Relaxed structures: NbO

In NbO, one Nb atom in 12 was replaced by Mg, Sc or Cu. All runs used one cell of 24 atoms, in which the atoms and the lattice relaxed.

NbO (Pm-3m), relaxed in N12 (VASP):
{"group": "Pm-3m", "cell": {"a": 4.183}, "sites": [["Nb", "3c", 0, 0.5, 0.5], ["O", "3d", 0, 0, 0.5]]}

NbO (Pm-3m), relaxed in r2SCAN+rVV10 (our DFT code):
{"group": "Pm-3m", "cell": {"a": 4.209}, "sites": [["Nb", "3c", 0, 0.5, 0.5], ["O", "3d", 0, 0, 0.5]]}

Mg substituting for Nb in NbO (Pm-3m), 1 in 12, relaxed in r2SCAN (our DFT code):
{"group": "I4/mmm", "cell": {"a": 8.427, "c": 8.41}, "sites": [["Mg", "2a", 0, 0, 0], ["Nb", "2b", 0, 0, 0.5], ["Nb", "4c", 0, 0.5, 0], ["Nb", "16n", 0, 0.2539, 0.2497], ["O", "8f", 0.25, 0.25, 0.25], ["O", "8i", 0, 0.2509, 0], ["O", "8j", 0, 0.2497, 0.5]]}

Mg substituting for Nb in NbO (Pm-3m), 1 in 12, relaxed in PBEsol (our DFT code):
{"group": "I4/mmm", "cell": {"a": 8.378, "c": 8.36}, "sites": [["Mg", "2a", 0, 0, 0], ["Nb", "2b", 0, 0, 0.5], ["Nb", "4c", 0, 0.5, 0], ["Nb", "16n", 0, 0.2533, 0.2496], ["O", "8f", 0.25, 0.25, 0.25], ["O", "8i", 0, 0.2517, 0], ["O", "8j", 0, 0.2497, 0.5]]}

Mg substituting for Nb in NbO (Pm-3m), 1 in 12, relaxed in N12 (VASP):
{"group": "I4/mmm", "cell": {"a": 8.356, "c": 8.34}, "sites": [["Mg", "2a", 0, 0, 0], ["Nb", "2b", 0, 0, 0.5], ["Nb", "4c", 0, 0.5, 0], ["Nb", "16n", 0, 0.2529, 0.2495], ["O", "8f", 0.25, 0.25, 0.25], ["O", "8i", 0, 0.2513, 0], ["O", "8j", 0, 0.2497, 0.5]]}

Mg substituting for Nb in NbO (Pm-3m), 1 in 12, relaxed in r2SCAN+rVV10 (our DFT code):
{"group": "I4/mmm", "cell": {"a": 8.407, "c": 8.395}, "sites": [["Mg", "2a", 0, 0, 0], ["Nb", "2b", 0, 0, 0.5], ["Nb", "4c", 0, 0.5, 0], ["Nb", "16n", 0, 0.2537, 0.2496], ["O", "8f", 0.25, 0.25, 0.25], ["O", "8i", 0, 0.2506, 0], ["O", "8j", 0, 0.2497, 0.5]]}

Mg substituting for Nb in NbO (Pm-3m), 1 in 12, relaxed in HSE06 (our DFT code):
{"group": "I4/mmm", "cell": {"a": 8.389, "c": 8.368}, "sites": [["Mg", "2a", 0, 0, 0], ["Nb", "2b", 0, 0, 0.5], ["Nb", "4c", 0, 0.5, 0], ["Nb", "16n", 0, 0.2537, 0.2498], ["O", "8f", 0.25, 0.25, 0.25], ["O", "8i", 0, 0.2518, 0], ["O", "8j", 0, 0.2497, 0.5]]}

Sc substituting for Nb in NbO (Pm-3m), 1 in 12, relaxed in r2SCAN (our DFT code):
{"group": "I4/mmm", "cell": {"a": 8.449, "c": 8.437}, "sites": [["Nb", "2b", 0, 0, 0.5], ["Nb", "4c", 0, 0.5, 0], ["Nb", "16n", 0, 0.2532, 0.2505], ["O", "8f", 0.25, 0.25, 0.25], ["O", "8i", 0, 0.2528, 0], ["O", "8j", 0, 0.2498, 0.5], ["Sc", "2a", 0, 0, 0]]}

Sc substituting for Nb in NbO (Pm-3m), 1 in 12, relaxed in PBEsol (our DFT code):
{"group": "I4/mmm", "cell": {"a": 8.398, "c": 8.377}, "sites": [["Nb", "2b", 0, 0, 0.5], ["Nb", "4c", 0, 0.5, 0], ["Nb", "16n", 0, 0.253, 0.2504], ["O", "8f", 0.25, 0.25, 0.25], ["O", "8i", 0, 0.2528, 0], ["O", "8j", 0, 0.25, 0.5], ["Sc", "2a", 0, 0, 0]]}

Sc substituting for Nb in NbO (Pm-3m), 1 in 12, relaxed in N12 (VASP):
{"group": "I4/mmm", "cell": {"a": 8.38, "c": 8.36}, "sites": [["Nb", "2b", 0, 0, 0.5], ["Nb", "4c", 0, 0.5, 0], ["Nb", "16n", 0, 0.2526, 0.2504], ["O", "8f", 0.25, 0.25, 0.25], ["O", "8i", 0, 0.253, 0], ["O", "8j", 0, 0.2499, 0.5], ["Sc", "2a", 0, 0, 0]]}

Sc substituting for Nb in NbO (Pm-3m), 1 in 12, relaxed in r2SCAN+rVV10 (our DFT code):
{"group": "I4/mmm", "cell": {"a": 8.43, "c": 8.42}, "sites": [["Nb", "2b", 0, 0, 0.5], ["Nb", "4c", 0, 0.5, 0], ["Nb", "16n", 0, 0.2531, 0.2505], ["O", "8f", 0.25, 0.25, 0.25], ["O", "8i", 0, 0.2526, 0], ["O", "8j", 0, 0.2499, 0.5], ["Sc", "2a", 0, 0, 0]]}

Sc substituting for Nb in NbO (Pm-3m), 1 in 12, relaxed in HSE06 (our DFT code):
{"group": "I4/mmm", "cell": {"a": 8.408, "c": 8.397}, "sites": [["Nb", "2b", 0, 0, 0.5], ["Nb", "4c", 0, 0.5, 0], ["Nb", "16n", 0, 0.2532, 0.2507], ["O", "8f", 0.25, 0.25, 0.25], ["O", "8i", 0, 0.253, 0], ["O", "8j", 0, 0.2499, 0.5], ["Sc", "2a", 0, 0, 0]]}

Cu substituting for Nb in NbO (Pm-3m), 1 in 12, relaxed in r2SCAN (our DFT code):
{"group": "I4/mmm", "cell": {"a": 8.455, "c": 8.324}, "sites": [["Cu", "2a", 0, 0, 0], ["Nb", "2b", 0, 0, 0.5], ["Nb", "4c", 0, 0.5, 0], ["Nb", "16n", 0, 0.2548, 0.2473], ["O", "8f", 0.25, 0.25, 0.25], ["O", "8i", 0, 0.253, 0], ["O", "8j", 0, 0.2496, 0.5]]}

Cu substituting for Nb in NbO (Pm-3m), 1 in 12, relaxed in PBEsol (our DFT code):
{"group": "I4/mmm", "cell": {"a": 8.398, "c": 8.283}, "sites": [["Cu", "2a", 0, 0, 0], ["Nb", "2b", 0, 0, 0.5], ["Nb", "4c", 0, 0.5, 0], ["Nb", "16n", 0, 0.2531, 0.2472], ["O", "8f", 0.25, 0.25, 0.25], ["O", "8i", 0, 0.254, 0], ["O", "8j", 0, 0.2495, 0.5]]}

Cu substituting for Nb in NbO (Pm-3m), 1 in 12, relaxed in N12 (VASP):
{"group": "I4/mmm", "cell": {"a": 8.387, "c": 8.259}, "sites": [["Cu", "2a", 0, 0, 0], ["Nb", "2b", 0, 0, 0.5], ["Nb", "4c", 0, 0.5, 0], ["Nb", "16n", 0, 0.2532, 0.2472], ["O", "8f", 0.25, 0.25, 0.25], ["O", "8i", 0, 0.255, 0], ["O", "8j", 0, 0.2495, 0.5]]}

Cu substituting for Nb in NbO (Pm-3m), 1 in 12, relaxed in r2SCAN+rVV10 (our DFT code):
{"group": "I4/mmm", "cell": {"a": 8.434, "c": 8.309}, "sites": [["Cu", "2a", 0, 0, 0], ["Nb", "2b", 0, 0, 0.5], ["Nb", "4c", 0, 0.5, 0], ["Nb", "16n", 0, 0.2545, 0.2473], ["O", "8f", 0.25, 0.25, 0.25], ["O", "8i", 0, 0.2526, 0], ["O", "8j", 0, 0.2496, 0.5]]}

Cu substituting for Nb in NbO (Pm-3m), 1 in 12, relaxed in HSE06 (our DFT code):
{"group": "I4/mmm", "cell": {"a": 8.431, "c": 8.267}, "sites": [["Cu", "2a", 0, 0, 0], ["Nb", "2b", 0, 0, 0.5], ["Nb", "4c", 0, 0.5, 0], ["Nb", "16n", 0, 0.256, 0.2476], ["O", "8f", 0.25, 0.25, 0.25], ["O", "8i", 0, 0.2535, 0], ["O", "8j", 0, 0.2499, 0.5]]}
